Relaxed structures: Fe2B

In Fe2B, one Fe atom in 16 was replaced by Mo or Pt. All runs used one cell of 24 atoms, in which the atoms and the lattice relaxed.

Mo substituting for Fe in Fe2B (I4/mcm), 1 in 16, spin-polarized, relaxed in PBEsol:
{"group": "Imm2", "cell": {"a": 7.128, "b": 8.39, "c": 7.058}, "sites": [["B", "8e", 0.2406, 0.1372, 0.7469], ["B", "8e", 0.2499, 0.1246, 0.2497], ["Fe", "2a", 0, 0, 0.3342], ["Fe", "2a", 0, 0, 0.6647], ["Fe", "2b", 0, 0.5, 0.6756], ["Fe", "4c", 0.1651, 0, 0.9978], ["Fe", "4c", 0.1672, 0.5, 0.0043], ["Fe", "4d", 0, 0.2469, 0.1639], ["Fe", "4d", 0, 0.2523, 0.8369], ["Fe", "8e", 0.1657, 0.2492, 0.4979], ["Mo", "2b", 0, 0.5, 0.3417]]}

Mo substituting for Fe in Fe2B (I4/mcm), 1 in 16, spin-polarized, relaxed in HSE06 (doubtful):
{"group": "Imm2", "cell": {"a": 7.371, "b": 8.627, "c": 7.363}, "sites": [["B", "8e", 0.2472, 0.3715, 0.2501], ["B", "8e", 0.2496, 0.3774, 0.7491], ["Fe", "2a", 0, 0, 0.3353], ["Fe", "2a", 0, 0, 0.6726], ["Fe", "2b", 0, 0.5, 0.6744], ["Fe", "4c", 0.1647, 0, 0.0005], ["Fe", "4c", 0.1691, 0.5, 0.9977], ["Fe", "4d", 0, 0.2446, 0.163], ["Fe", "4d", 0, 0.2499, 0.8271], ["Fe", "8e", 0.1687, 0.2475, 0.5014], ["Mo", "2b", 0, 0.5, 0.3387]]}

Pt substituting for Fe in Fe2B (I4/mcm), 1 in 16, spin-polarized, relaxed in PBEsol:
{"group": "Imm2", "cell": {"a": 7.093, "b": 8.424, "c": 7.128}, "sites": [["B", "8e", 0.2433, 0.1351, 0.7525], ["B", "8e", 0.2497, 0.1271, 0.2492], ["Fe", "2a", 0, 0, 0.164], ["Fe", "2a", 0, 0, 0.8329], ["Fe", "2b", 0, 0.5, 0.8219], ["Fe", "4c", 0.1641, 0, 0.4985], ["Fe", "4c", 0.1693, 0.5, 0.5032], ["Fe", "4d", 0, 0.2413, 0.3395], ["Fe", "4d", 0, 0.2502, 0.6647], ["Fe", "8e", 0.1664, 0.2493, 0.999], ["Pt", "2b", 0, 0.5, 0.1667]]}

Pt substituting for Fe in Fe2B (I4/mcm), 1 in 16, spin-polarized, relaxed in HSE06 (doubtful):
{"group": "Imm2", "cell": {"a": 7.371, "b": 8.547, "c": 7.42}, "sites": [["B", "8e", 0.2497, 0.137, 0.7505], ["B", "8e", 0.2497, 0.1294, 0.2492], ["Fe", "2a", 0, 0, 0.1662], ["Fe", "2a", 0, 0, 0.8234], ["Fe", "2b", 0, 0.5, 0.826], ["Fe", "4c", 0.1694, 0, 0.4982], ["Fe", "4c", 0.1709, 0.5, 0.5046], ["Fe", "4d", 0, 0.239, 0.3422], ["Fe", "4d", 0, 0.2509, 0.6678], ["Fe", "8e", 0.167, 0.2483, 0.9966], ["Pt", "2b", 0, 0.5, 0.1734]]}
